Relaxed structures: MgTe

Shear strain was applied to MgTe between [1-100] and [11-20]. The strain is the decrease of the right angle between them, in hundredths of a radian. Only the atoms relaxed in the strained cells.

MgTe (P63mc), relaxed in r2SCAN+rVV10 (VASP):
{"group": "P6_3mc", "cell": {"a": 4.557, "c": 7.426}, "sites": [["Mg", "2b", "1/3", "2/3", 0.9969], ["Te", "2b", "1/3", "2/3", 0.3731]]}

MgTe (P63mc), +1.8% shear strain between [1-100] and [11-20], relaxed in HSE06 (VASP):
{"group": "P2_1", "cell": {"a": 4.537, "b": 7.44, "c": 4.573, "beta": 119.22}, "sites": [["Mg", "2a", 0.3334, 0.0032, 0.6663], ["Te", "2a", 0.3331, 0.6268, 0.6711]]}

MgTe (P63mc), +1.8% shear strain between [1-100] and [11-20], relaxed in PBEsol (VASP):
{"group": "P2_1", "cell": {"a": 4.526, "b": 7.414, "c": 4.562, "beta": 119.22}, "sites": [["Mg", "2a", 0.3334, 0.0034, 0.6658], ["Te", "2a", 0.3332, 0.6266, 0.6718]]}

MgTe (P63mc), +1.8% shear strain between [1-100] and [11-20], relaxed in r2SCAN (VASP):
{"group": "P2_1", "cell": {"a": 4.538, "b": 7.454, "c": 4.574, "beta": 119.22}, "sites": [["Mg", "2a", 0.3334, 0.003, 0.6662], ["Te", "2a", 0.3332, 0.627, 0.6713]]}

MgTe (P63mc), +1.8% shear strain between [1-100] and [11-20], relaxed in r2SCAN+rVV10 (VASP):
{"group": "P2_1", "cell": {"a": 4.521, "b": 7.427, "c": 4.557, "beta": 119.22}, "sites": [["Mg", "2a", 0.3334, 0.0031, 0.666], ["Te", "2a", 0.3331, 0.6269, 0.6716]]}

MgTe (P63mc), +3.6% shear strain between [1-100] and [11-20], relaxed in HSE06 (VASP):
{"group": "P2_1", "cell": {"a": 4.502, "b": 7.44, "c": 4.574, "beta": 118.44}, "sites": [["Mg", "2a", 0.3336, 0.0032, 0.6658], ["Te", "2a", 0.3327, 0.6268, 0.6757]]}

MgTe (P63mc), +3.6% shear strain between [1-100] and [11-20], relaxed in PBEsol (VASP):
{"group": "P2_1", "cell": {"a": 4.491, "b": 7.414, "c": 4.563, "beta": 118.44}, "sites": [["Mg", "2a", 0.3338, 0.0034, 0.6649], ["Te", "2a", 0.3325, 0.6266, 0.6769]]}

MgTe (P63mc), +3.6% shear strain between [1-100] and [11-20], relaxed in r2SCAN (VASP):
{"group": "P2_1", "cell": {"a": 4.502, "b": 7.454, "c": 4.574, "beta": 118.44}, "sites": [["Mg", "2a", 0.3337, 0.003, 0.6659], ["Te", "2a", 0.3326, 0.627, 0.6757]]}

MgTe (P63mc), +3.6% shear strain between [1-100] and [11-20], relaxed in r2SCAN+rVV10 (VASP):
{"group": "P2_1", "cell": {"a": 4.486, "b": 7.427, "c": 4.558, "beta": 118.44}, "sites": [["Mg", "2a", 0.3341, 0.003, 0.6652], ["Te", "2a", 0.3322, 0.627, 0.6767]]}

MgTe (P63mc), +5.4% shear strain between [1-100] and [11-20], relaxed in HSE06 (VASP):
{"group": "P2_1", "cell": {"a": 4.466, "b": 7.44, "c": 4.574, "beta": 117.66}, "sites": [["Mg", "2a", 0.334, 0.0032, 0.6655], ["Te", "2a", 0.3318, 0.6268, 0.6799]]}

MgTe (P63mc), +5.4% shear strain between [1-100] and [11-20], relaxed in PBEsol (VASP):
{"group": "P2_1", "cell": {"a": 4.456, "b": 7.414, "c": 4.564, "beta": 117.66}, "sites": [["Mg", "2a", 0.3343, 0.0033, 0.6644], ["Te", "2a", 0.3314, 0.6267, 0.6815]]}

MgTe (P63mc), +5.4% shear strain between [1-100] and [11-20], relaxed in r2SCAN (VASP):
{"group": "P2_1", "cell": {"a": 4.467, "b": 7.454, "c": 4.575, "beta": 117.66}, "sites": [["Mg", "2a", 0.334, 0.003, 0.6655], ["Te", "2a", 0.3318, 0.627, 0.68]]}

MgTe (P63mc), +5.4% shear strain between [1-100] and [11-20], relaxed in r2SCAN+rVV10 (VASP):
{"group": "P2_1", "cell": {"a": 4.451, "b": 7.427, "c": 4.559, "beta": 117.66}, "sites": [["Mg", "2a", 0.3344, 0.003, 0.6651], ["Te", "2a", 0.3314, 0.627, 0.6808]]}
